Relaxed structures: In3Ga2P2As3

Films of In3Ga2P2As3 with (010) faces were cut to different thicknesses. Each has the bulk's composition, and bare surfaces. Indices refer to the conventional cell of the ordered crystal (Cm). The in-plane lattice was held at the bulk's, and all atoms relaxed.

In3Ga2P2As3 (Cm), relaxed in r2SCAN+D3(BJ)-ATM:
{"group": "Cm", "cell": {"a": 13.654, "b": 4.107, "c": 10.096, "beta": 119.29}, "sites": [["As", "2a", 0.2022, 0, 0.7837], ["As", "2a", 0.2948, 0.5, 0.1998], ["As", "2a", 0.4167, 0, 0.6221], ["Ga", "2a", 0.1046, 0.5, 0.6449], ["Ga", "2a", 0.4025, 0, 0.8551], ["In", "2a", 0.0012, 0, 0.25], ["In", "2a", 0.1887, 0, 0.0349], ["In", "2a", 0.3021, 0.5, 0.4629], ["P", "2a", 0.0996, 0.5, 0.4083], ["P", "2a", 0.4876, 0.5, 0.9883]]}

The (010) surface of In3Ga2P2As3 (Cm), 4.1 Å film, relaxed in HSE06:
20
Lattice="12.4287 0.0123 0 -2.7794 9.7604 0 0 0 15.0544" pbc="T T F"
As 3.584 0.871 5.971
P 4.983 4.86 6.328
P -0.57 6.607 6.34
As 6.463 8.876 6.316
As 10.685 2.853 6.357
In 5.281 2.483 7.118
In 1.152 8.293 7.082
Ga 10.902 0.609 7.307
Ga -0.179 4.502 7.26
In 6.639 6.469 7.338
In 1.814 1.583 7.717
Ga 3.298 5.483 7.747
Ga 4.646 9.388 7.795
In 10.106 7.369 7.937
In 8.756 3.419 7.972
P 7.034 1.733 8.715
As 1.638 3.99 8.738
As 3.081 7.727 8.697
P -2.621 9.734 8.727
As 8.409 5.757 9.084

The (010) surface of In3Ga2P2As3 (Cm), 4.1 Å film, relaxed in PBEsol:
20
Lattice="12.3863 0.0032 0 -2.777 9.7069 0 0 0 15.0544" pbc="T T F"
As 3.568 0.859 5.965
As 10.66 2.827 6.348
P 4.961 4.828 6.309
P -0.571 6.564 6.334
As 6.442 8.828 6.301
In 5.254 2.464 7.13
In 1.138 8.246 7.107
Ga 10.865 0.599 7.32
Ga -0.18 4.476 7.278
In 6.604 6.432 7.346
In 1.799 1.577 7.709
Ga 3.284 5.451 7.734
Ga 4.625 9.331 7.777
In 8.72 3.394 7.947
In 10.059 7.319 7.925
P 7.011 1.713 8.72
As 3.078 7.679 8.707
P -2.621 9.68 8.745
As 1.637 3.973 8.754
As 8.372 5.714 9.089

The (010) surface of In3Ga2P2As3 (Cm), 4.1 Å film, relaxed in r2SCAN:
20
Lattice="12.4378 -0.0042 0 -2.7945 9.7393 0 0 0 15.0544" pbc="T T F"
As 3.584 0.86 5.964
P 4.976 4.844 6.331
P -0.581 6.582 6.342
As 6.458 8.854 6.328
As 10.697 2.83 6.364
In 5.279 2.466 7.119
In 1.14 8.27 7.088
Ga 10.911 0.597 7.312
Ga -0.184 4.489 7.262
In 6.635 6.448 7.348
In 1.813 1.581 7.706
Ga 3.295 5.469 7.742
Ga 4.638 9.356 7.792
In 10.101 7.333 7.936
In 8.757 3.398 7.967
P 7.035 1.711 8.713
As 1.636 3.987 8.727
As 3.081 7.702 8.69
P -2.64 9.716 8.724
As 8.406 5.728 9.091

The (010) surface of In3Ga2P2As3 (Cm), 4.1 Å film, relaxed in r2SCAN+D3(BJ)-ATM:
20
Lattice="12.3974 -0.006 0 -2.7868 9.704 0 0 0 15.0544" pbc="T T F"
As 3.572 0.857 5.955
P 4.957 4.828 6.323
P -0.582 6.559 6.334
As 6.434 8.82 6.321
As 10.661 2.818 6.355
In 5.263 2.455 7.117
In 1.138 8.239 7.087
Ga 10.876 0.592 7.311
Ga -0.183 4.472 7.26
In 6.614 6.423 7.349
In 1.809 1.574 7.705
Ga 3.284 5.447 7.744
Ga 4.623 9.321 7.794
In 10.068 7.304 7.937
In 8.73 3.384 7.967
P 7.01 1.704 8.72
As 1.629 3.971 8.734
As 3.068 7.673 8.699
P -2.635 9.683 8.731
As 8.377 5.706 9.099

The (010) surface of In3Ga2P2As3 (Cm), 6.2 Å film, relaxed in HSE06:
30
Lattice="12.4287 0.0123 0 -2.7794 9.7604 0 0 0 17.1089" pbc="T T F"
As 3.36 0.937 6.132
As 10.532 2.893 6.22
P -0.69 6.668 6.289
As 6.183 9.038 6.313
P 4.671 4.913 6.385
In 5.314 2.511 6.816
In 6.576 6.501 6.803
In 1.205 8.254 6.785
Ga 10.917 0.602 6.941
Ga -0.18 4.482 6.907
In 2.236 1.381 8.554
P 7.073 1.821 8.554
In 9.223 3.248 8.554
As 1.571 3.966 8.554
Ga 3.709 5.306 8.554
As 8.397 5.761 8.554
In -1.852 7.212 8.554
As 3.097 7.729 8.554
Ga 5.065 9.307 8.554
P -2.679 9.691 8.554
Ga 10.917 0.602 10.168
Ga -0.18 4.482 10.202
In 5.314 2.511 10.293
In 6.576 6.501 10.306
In 1.205 8.254 10.324
P 4.671 4.913 10.724
P -0.69 6.668 10.819
As 6.183 9.038 10.796
As 10.532 2.893 10.889
As 3.36 0.937 10.977

The (010) surface of In3Ga2P2As3 (Cm), 6.2 Å film, relaxed in PBEsol:
30
Lattice="12.3863 0.0032 0 -2.777 9.7069 0 0 0 17.1089" pbc="T T F"
As 3.336 0.934 6.128
As 10.496 2.867 6.214
P -0.706 6.63 6.281
As 6.148 8.995 6.312
P 4.63 4.884 6.38
In 5.291 2.494 6.837
In 6.537 6.463 6.825
In 1.187 8.208 6.807
Ga -0.187 4.459 6.924
Ga 10.879 0.591 6.961
In 2.246 1.368 8.554
P 7.061 1.799 8.554
In 9.218 3.207 8.554
As 1.571 3.946 8.554
Ga 3.71 5.267 8.554
As 8.373 5.713 8.554
In -1.83 7.167 8.554
As 3.094 7.68 8.554
Ga 5.06 9.243 8.554
P -2.666 9.634 8.554
Ga 10.879 0.591 10.148
Ga -0.187 4.459 10.185
In 5.291 2.494 10.272
In 6.537 6.463 10.284
In 1.187 8.208 10.302
P 4.63 4.884 10.729
P -0.706 6.63 10.828
As 6.148 8.995 10.796
As 10.496 2.867 10.895
As 3.336 0.934 10.981

The (010) surface of In3Ga2P2As3 (Cm), 6.2 Å film, relaxed in r2SCAN:
30
Lattice="12.4378 -0.0042 0 -2.7945 9.7393 0 0 0 17.1089" pbc="T T F"
As 3.354 0.93 6.129
As 10.549 2.868 6.221
P -0.699 6.642 6.286
As 6.177 9.016 6.317
P 4.655 4.899 6.387
In 5.312 2.497 6.815
In 6.57 6.48 6.804
In 1.196 8.23 6.784
Ga 10.924 0.587 6.945
Ga -0.184 4.468 6.911
In 2.237 1.376 8.554
P 7.078 1.802 8.554
In 9.235 3.223 8.554
As 1.565 3.961 8.554
Ga 3.704 5.291 8.554
As 8.395 5.732 8.554
In -1.859 7.193 8.554
As 3.094 7.707 8.554
Ga 5.059 9.275 8.554
P -2.701 9.671 8.554
Ga 10.924 0.587 10.163
Ga -0.184 4.468 10.198
In 5.312 2.497 10.294
In 6.57 6.48 10.305
In 1.196 8.23 10.325
P 4.655 4.899 10.722
P -0.699 6.642 10.823
As 6.177 9.016 10.791
As 10.549 2.868 10.888
As 3.354 0.93 10.98

The (010) surface of In3Ga2P2As3 (Cm), 6.2 Å film, relaxed in r2SCAN+D3(BJ)-ATM:
30
Lattice="12.3974 -0.006 0 -2.7868 9.704 0 0 0 17.1089" pbc="T T F"
As 3.339 0.928 6.128
As 10.512 2.856 6.219
P -0.702 6.62 6.285
As 6.151 8.984 6.317
P 4.634 4.881 6.386
In 5.297 2.486 6.816
In 6.55 6.454 6.805
In 1.193 8.2 6.785
Ga 10.89 0.582 6.946
Ga -0.182 4.451 6.911
In 2.234 1.37 8.554
P 7.056 1.794 8.554
In 9.21 3.208 8.554
As 1.56 3.946 8.554
Ga 3.693 5.27 8.554
As 8.367 5.708 8.554
In -1.85 7.167 8.554
As 3.083 7.678 8.554
Ga 5.044 9.238 8.554
P -2.693 9.635 8.554
Ga 10.89 0.582 10.163
Ga -0.182 4.451 10.198
In 5.297 2.486 10.293
In 6.55 6.454 10.304
In 1.193 8.2 10.324
P 4.634 4.881 10.723
P -0.702 6.62 10.824
As 6.151 8.984 10.792
As 10.512 2.856 10.89
As 3.339 0.928 10.981

The (010) surface of In3Ga2P2As3 (Cm), 8.2 Å film, relaxed in HSE06:
40
Lattice="12.4287 0.0123 0 -2.7794 9.7604 0 0 0 19.1633" pbc="T T F"
As 3.365 0.942 6.059
As 10.58 2.88 6.189
P -0.696 6.674 6.269
As 6.174 9.031 6.292
P 4.665 4.911 6.402
In 5.249 2.516 6.934
In 6.522 6.525 6.943
In 1.15 8.283 6.874
Ga -0.221 4.512 7.004
Ga 10.852 0.611 7.05
In 2.097 1.434 8.342
In 9.139 3.286 8.376
In -1.938 7.269 8.424
Ga 4.964 9.318 8.437
Ga 3.615 5.329 8.476
P 7.035 1.832 8.583
As 1.498 4.006 8.646
As 8.353 5.78 8.619
As 3.031 7.741 8.59
P -2.759 9.715 8.636
As 3.528 0.893 10.544
P 4.845 4.841 10.528
As 6.323 8.892 10.518
As 10.636 2.867 10.574
P -0.569 6.706 10.581
Ga 11.219 0.455 10.687
In 5.666 2.395 10.74
Ga 0.14 4.432 10.727
In 6.921 6.32 10.821
In 1.535 8.16 10.788
Ga 3.248 5.485 12.113
In 1.698 1.638 12.22
In 10.073 7.402 12.229
Ga 4.604 9.399 12.159
In 8.754 3.409 12.289
P 12.269 0.037 12.761
P 6.908 1.8 12.895
As 1.349 4.145 12.872
As 2.975 7.754 12.975
As 8.19 5.828 13.104

The (010) surface of In3Ga2P2As3 (Cm), 8.2 Å film, relaxed in PBEsol:
40
Lattice="12.3863 0.0032 0 -2.777 9.7069 0 0 0 19.1633" pbc="T T F"
As 3.343 0.935 6.062
As 10.547 2.856 6.185
P -0.708 6.635 6.268
As 6.137 8.989 6.294
P 4.629 4.883 6.403
In 1.131 8.237 6.909
In 5.219 2.499 6.964
Ga -0.228 4.489 7.027
In 6.483 6.491 6.974
Ga 10.81 0.603 7.072
In 2.093 1.424 8.346
In 9.119 3.252 8.374
In -1.926 7.227 8.431
Ga 4.949 9.258 8.442
Ga 3.608 5.292 8.483
P 7.018 1.812 8.589
As 8.325 5.735 8.626
As 3.027 7.691 8.601
P -2.755 9.659 8.643
As 1.496 3.986 8.655
As 3.52 0.88 10.537
P 4.827 4.807 10.52
As 6.301 8.841 10.509
As 10.608 2.84 10.562
P -0.564 6.664 10.575
Ga 11.19 0.44 10.68
In 5.656 2.375 10.732
Ga 0.144 4.403 10.721
In 6.897 6.279 10.817
In 1.537 8.103 10.789
Ga 3.228 5.454 12.092
Ga 4.577 9.344 12.137
In 1.678 1.636 12.19
In 10.024 7.354 12.199
In 8.713 3.385 12.255
P 12.211 0.031 12.76
P 6.874 1.783 12.895
As 1.333 4.134 12.869
As 2.965 7.707 12.978
As 8.148 5.79 13.101

The (010) surface of In3Ga2P2As3 (Cm), 8.2 Å film, relaxed in r2SCAN:
40
Lattice="12.4378 -0.0042 0 -2.7945 9.7393 0 0 0 19.1633" pbc="T T F"
As 3.36 0.932 6.057
As 10.596 2.857 6.191
P -0.706 6.648 6.268
As 6.165 9.012 6.302
P 4.649 4.896 6.408
In 5.247 2.501 6.935
In 6.515 6.505 6.947
In 1.141 8.258 6.876
Ga -0.223 4.498 7.007
Ga 10.86 0.598 7.052
In 2.097 1.429 8.342
In 9.149 3.262 8.375
In -1.947 7.251 8.424
Ga 4.958 9.287 8.444
Ga 3.609 5.313 8.481
P 7.04 1.813 8.58
As 1.494 4 8.643
As 8.349 5.751 8.618
As 3.03 7.718 8.589
P -2.781 9.695 8.634
As 3.527 0.883 10.546
P 4.835 4.823 10.53
As 6.315 8.867 10.52
As 10.646 2.846 10.575
P -0.576 6.685 10.583
Ga 11.225 0.441 10.682
In 5.669 2.379 10.739
Ga 0.136 4.419 10.719
In 6.918 6.296 10.822
In 1.532 8.134 10.788
Ga 3.244 5.469 12.111
In 1.693 1.638 12.216
In 10.068 7.368 12.229
Ga 4.598 9.366 12.157
In 8.757 3.386 12.287
P 12.265 0.025 12.755
P 6.911 1.776 12.896
As 1.343 4.145 12.861
As 2.979 7.729 12.973
As 8.182 5.8 13.106

The (010) surface of In3Ga2P2As3 (Cm), 8.2 Å film, relaxed in r2SCAN+D3(BJ)-ATM:
40
Lattice="12.3974 -0.006 0 -2.7868 9.704 0 0 0 19.1633" pbc="T T F"
As 3.345 0.93 6.058
As 10.562 2.844 6.19
P -0.707 6.625 6.269
As 6.139 8.979 6.303
P 4.629 4.88 6.409
In 5.229 2.491 6.94
In 1.138 8.229 6.884
Ga -0.222 4.482 7.012
In 6.494 6.48 6.953
Ga 10.825 0.592 7.056
In 2.09 1.423 8.342
In 9.121 3.248 8.373
In -1.94 7.225 8.427
Ga 4.942 9.251 8.445
Ga 3.597 5.292 8.483
P 7.017 1.805 8.584
As 1.489 3.986 8.648
As 8.322 5.728 8.623
As 3.019 7.689 8.596
P -2.774 9.659 8.638
As 3.516 0.879 10.54
P 4.818 4.804 10.525
As 6.294 8.835 10.515
As 10.611 2.834 10.568
P -0.575 6.66 10.579
Ga 11.19 0.437 10.68
In 5.652 2.37 10.737
Ga 0.137 4.402 10.718
In 6.896 6.272 10.821
In 1.529 8.103 10.79
Ga 3.233 5.447 12.107
In 1.688 1.631 12.21
In 10.034 7.34 12.223
Ga 4.584 9.331 12.151
In 8.73 3.374 12.28
P 12.221 0.025 12.754
P 6.885 1.77 12.894
As 1.334 4.13 12.861
As 2.97 7.699 12.973
As 8.15 5.779 13.106
